Relaxed structures: ZrRh2

Films of ZrRh2 with (100) faces were cut to different thicknesses. Each has the bulk's composition, and bare surfaces. The in-plane lattice was held at the bulk's, and all atoms relaxed.

The (100) surface of ZrRh2 (Pnma), 5.5 Å film, relaxed in PBEsol:
12
Lattice="4.044 0 0 0 8.4189 0 0 0 17.5338" pbc="T T F"
Rh 1.011 2.045 6.72
Zr 1.011 7.634 6.935
Rh 1.011 4.805 6.963
Zr 3.033 3.33 7.913
Rh 3.033 0.642 8.074
Rh 3.033 6.37 8.119
Rh 1.011 2.049 9.415
Rh 1.011 7.777 9.459
Zr 1.011 5.089 9.62
Zr 3.033 0.784 10.598
Rh 3.033 3.614 10.571
Rh 3.033 6.374 10.814

The (100) surface of ZrRh2 (Pnma), 8.3 Å film, relaxed in PBEsol:
18
Lattice="4.044 0 0 0 8.4189 0 0 0 20.3017" pbc="T T F"
Rh 1.011 1.977 6.65
Rh 1.011 4.82 6.887
Zr 1.011 7.625 7.034
Zr 3.033 3.289 7.753
Rh 3.033 0.601 8.105
Rh 3.033 6.31 8.186
Rh 1.011 2.167 9.263
Zr 1.011 5.066 9.555
Rh 1.011 7.785 9.595
Zr 3.033 0.857 10.747
Rh 3.033 3.576 10.707
Rh 3.033 6.377 11.038
Rh 1.011 2.101 12.116
Rh 1.011 4.81 12.196
Zr 1.011 7.499 12.549
Zr 3.033 3.415 13.267
Rh 3.033 0.611 13.415
Rh 3.033 6.187 13.652

The (100) surface of ZrRh2 (Pnma), 11.1 Å film, relaxed in PBEsol:
24
Lattice="4.044 0 0 0 8.4189 0 0 0 23.0697" pbc="T T F"
Rh 1.011 2.058 6.658
Rh 1.011 4.859 6.93
Zr 1.011 7.647 7.013
Zr 3.033 3.364 7.827
Rh 3.033 0.649 8.026
Rh 3.033 6.365 8.193
Rh 1.011 2.206 9.273
Zr 1.011 5.108 9.629
Rh 1.011 7.832 9.571
Zr 3.033 0.924 10.653
Rh 3.033 3.614 10.73
Rh 3.033 6.406 11.031
Rh 1.011 2.013 12.039
Rh 1.011 4.805 12.34
Zr 1.011 7.495 12.417
Zr 3.033 3.311 13.441
Rh 3.033 0.587 13.499
Rh 3.033 6.213 13.797
Rh 1.011 2.054 14.876
Rh 1.011 7.77 15.043
Zr 1.011 5.055 15.243
Zr 3.033 0.772 16.057
Rh 3.033 3.56 16.14
Rh 3.033 6.361 16.412
